Relaxed structures: In2PAs

The P and As atoms of In2PAs were arranged in different patterns on the sites that they share. All patterns used one cell of 16 atoms with 8 of these sites, and the atoms and the lattice relaxed.

In2PAs (P3m1), P3m1 order with 25% unlike pairs, relaxed in PBEsol (VASP):
{"group": "P3m1", "cell": {"a": 4.222, "c": 13.874}, "sites": [["As", "1a", 0, 0, 0.4333], ["As", "1c", "2/3", "1/3", 0.6901], ["In", "1a", 0, 0, 0.2431], ["In", "1a", 0, 0, 0.7573], ["In", "1c", "2/3", "1/3", 0.0001], ["In", "1c", "2/3", "1/3", 0.5002], ["P", "1a", 0, 0, 0.9413], ["P", "1c", "2/3", "1/3", 0.1846]]}

In2PAs (P3m1), P3m1 order with 50% unlike pairs, relaxed in PBEsol (VASP):
{"group": "P3m1", "cell": {"a": 4.222, "c": 6.937}, "sites": [["As", "1a", 0, 0, 0.1321], ["In", "1a", 0, 0, 0.5125], ["In", "1b", "1/3", "2/3", 0.9979], ["P", "1b", "1/3", "2/3", 0.6296]]}

In2PAs (P3m1), P3m1 order with 38% unlike pairs, relaxed in PBEsol (VASP):
{"group": "P3m1", "cell": {"a": 4.222, "c": 27.751}, "sites": [["As", "1a", 0, 0, 0.3445], ["As", "1b", "1/3", "2/3", 0.2161], ["As", "1b", "1/3", "2/3", 0.7161], ["As", "1b", "1/3", "2/3", 0.9661], ["In", "1a", 0, 0, 0.2496], ["In", "1a", 0, 0, 0.4996], ["In", "1a", 0, 0, 0.7497], ["In", "1a", 0, 0, 0.9997], ["In", "1b", "1/3", "2/3", 0.121], ["In", "1b", "1/3", "2/3", 0.3781], ["In", "1b", "1/3", "2/3", 0.621], ["In", "1b", "1/3", "2/3", 0.871], ["P", "1a", 0, 0, 0.0917], ["P", "1a", 0, 0, 0.5918], ["P", "1a", 0, 0, 0.8417], ["P", "1b", "1/3", "2/3", 0.4701]]}

In2PAs (P3m1), P3m1 order with 12% unlike pairs, relaxed in PBEsol (VASP):
{"group": "P3m1", "cell": {"a": 4.222, "c": 27.772}, "sites": [["As", "1a", 0, 0, 0.5867], ["As", "1a", 0, 0, 0.8437], ["As", "1b", "1/3", "2/3", 0.7152], ["As", "1b", "1/3", "2/3", 0.9721], ["In", "1a", 0, 0, 0.0058], ["In", "1a", 0, 0, 0.2487], ["In", "1a", 0, 0, 0.4916], ["In", "1a", 0, 0, 0.7488], ["In", "1b", "1/3", "2/3", 0.1272], ["In", "1b", "1/3", "2/3", 0.3702], ["In", "1b", "1/3", "2/3", 0.6202], ["In", "1b", "1/3", "2/3", 0.8773], ["P", "1a", 0, 0, 0.0978], ["P", "1a", 0, 0, 0.3408], ["P", "1b", "1/3", "2/3", 0.2193], ["P", "1b", "1/3", "2/3", 0.4624]]}
